Crystal record: Bi2InSbTe4Se2 (Cm)

Bi2InSbTe4Se2 was derived from Bi2InSbTe6 (Cm; itself made from Bi2Te3 by substitution) by replacing 33.3% of the Te by Se in an ordered pattern.

PBE+D3(BJ): plane-wave DFT (VASP), gave the structure
mBJ: DFT with a model potential (VASP), at the PBE+D3(BJ) geometry
PET-OMat-S+D3(BJ): machine-learned potential, relaxed for itself

Computing times, on virtual CPUs of a shared server
Method | k-points | One run
PBE+D3(BJ) (VASP) | 5×3×5 | 2.7 min on 2 CPUs
mBJ (VASP) | 5×3×5 | 24 min on 2 CPUs
PET-OMat-S+D3(BJ) | n/a | under 1 s on 1 CPU
One run is the wall time to compute the 10-atom cell from scratch, at fixed geometry with those k-points, plus any analysis of its bands, orbitals and charges, which differs between methods.

Spin-orbit coupling is left out of the properties listed below, though the crystal holds Bi and Te.

The crystal is monoclinic (Cm). Its primitive cell in POSCAR format:
Bi2InSbTe4Se2
1.0
0 4.2571 0
-0.9365 0 7.2909
9.8713 -2.1285 -0.1583
In Sb Te Se Bi
1 1 4 2 2
Direct
0.9063 0.2908 0.8127
0.1034 0.6938 0.2068
0.8164 0.591 0.6328
0.69 0.8908 0.38
0.3174 0.1197 0.6347
0.4975 0.4945 0.995
0.0003 0.0133 0.0006
0.1743 0.4042 0.3486
0.3998 0.8068 0.7996
0.5947 0.1952 0.1893

In has 1 Se at 2.95 and 5 Te at 2.93 to 3.04 Å; Sb has 2 Se at 2.71 to 3.32 and 4 Te at 2.97 to 3.19 Å.

Method | Band gap (eV) | Formation energy (eV/atom) | Volume per atom (Å³) | Bulk modulus (GPa)
PBE+D3(BJ) | 0.00 | −0.254 | 30.58 | n/a
mBJ | 0.23 | n/a | n/a | n/a
PET-OMat-S+D3(BJ) | n/a | −0.260 | 30.43 | 36

It has no band gap in PBE+D3(BJ).

At 0 K, PET-OMat-S+D3(BJ) finds no imaginary vibration in a supercell of 80 atoms. Its PBE+D3(BJ) energy of mixing from Bi2InSbTe6 and Bi2InSbSe6 in the Cm structure is +8 meV/atom.